Relaxed structures: ScZnAlO4

One point defect at a time was put into ScZnAlO4: Sc-on-Al antisite; Al-on-Sc antisite; Zn-on-Sc antisite. The perfect cell has 28 atoms. Its lattice was held, and the atoms relaxed.

A neutral Sc-on-Al antisite in ScZnAlO4 (Imma), 28-atom cell, relaxed in LDA (VASP):
{"group": "P2/m", "cell": {"a": 5.789, "b": 5.993, "c": 8.339, "beta": 90.0}, "sites": [["Al", "1d", 0.5, 0, 0], ["Al", "1f", 0, 0.5, 0.5], ["Al", "1h", 0.5, 0.5, 0.5], ["O", "2m", 0.0199, 0, 0.2466], ["O", "2m", 0.4958, 0, 0.2285], ["O", "2n", 0.0139, 0.5, 0.2708], ["O", "2n", 0.4933, 0.5, 0.2759], ["O", "4o", 0.2509, 0.2857, 0.4995], ["O", "4o", 0.2658, 0.2281, 0.0057], ["Sc", "1a", 0, 0, 0], ["Sc", "4o", 0.2576, 0.2509, 0.2534], ["Zn", "2m", 0.2499, 0, 0.6189], ["Zn", "2n", 0.2515, 0.5, 0.8722]]}

A neutral Al-on-Sc antisite in ScZnAlO4 (Imma), 28-atom cell, relaxed in LDA (VASP):
{"group": "P2/m", "cell": {"a": 5.993, "b": 5.789, "c": 8.339, "beta": 90.0}, "sites": [["Al", "1c", 0, 0, 0.5], ["Al", "4o", 0.2426, 0.2488, 0.2543], ["O", "2m", 0.0226, 0, 0.2674], ["O", "2m", 0.4601, 0, 0.2535], ["O", "2n", 0.032, 0.5, 0.2484], ["O", "2n", 0.4626, 0.5, 0.253], ["O", "4o", 0.2321, 0.2268, 0.4831], ["O", "4o", 0.2489, 0.2587, 0.0235], ["Sc", "1b", 0, 0.5, 0], ["Sc", "1e", 0.5, 0.5, 0], ["Sc", "1g", 0.5, 0, 0.5], ["Zn", "2m", 0.2528, 0, 0.8719], ["Zn", "2n", 0.2464, 0.5, 0.6207]]}

A neutral Zn-on-Sc antisite in ScZnAlO4 (Imma), 28-atom cell, spin-polarized, relaxed in LDA (VASP):
{"group": "P2/m", "cell": {"a": 5.993, "b": 5.789, "c": 8.339, "beta": 90.0}, "sites": [["Al", "4o", 0.2459, 0.2492, 0.2521], ["O", "2m", 0.0309, 0, 0.2547], ["O", "2m", 0.4642, 0, 0.2523], ["O", "2n", 0.0326, 0.5, 0.2475], ["O", "2n", 0.4651, 0.5, 0.2499], ["O", "4o", 0.246, 0.2386, 0.4787], ["O", "4o", 0.2495, 0.2595, 0.0223], ["Sc", "1b", 0, 0.5, 0], ["Sc", "1e", 0.5, 0.5, 0], ["Sc", "1g", 0.5, 0, 0.5], ["Zn", "1c", 0, 0, 0.5], ["Zn", "2m", 0.2519, 0, 0.8727], ["Zn", "2n", 0.2457, 0.5, 0.6234]]}
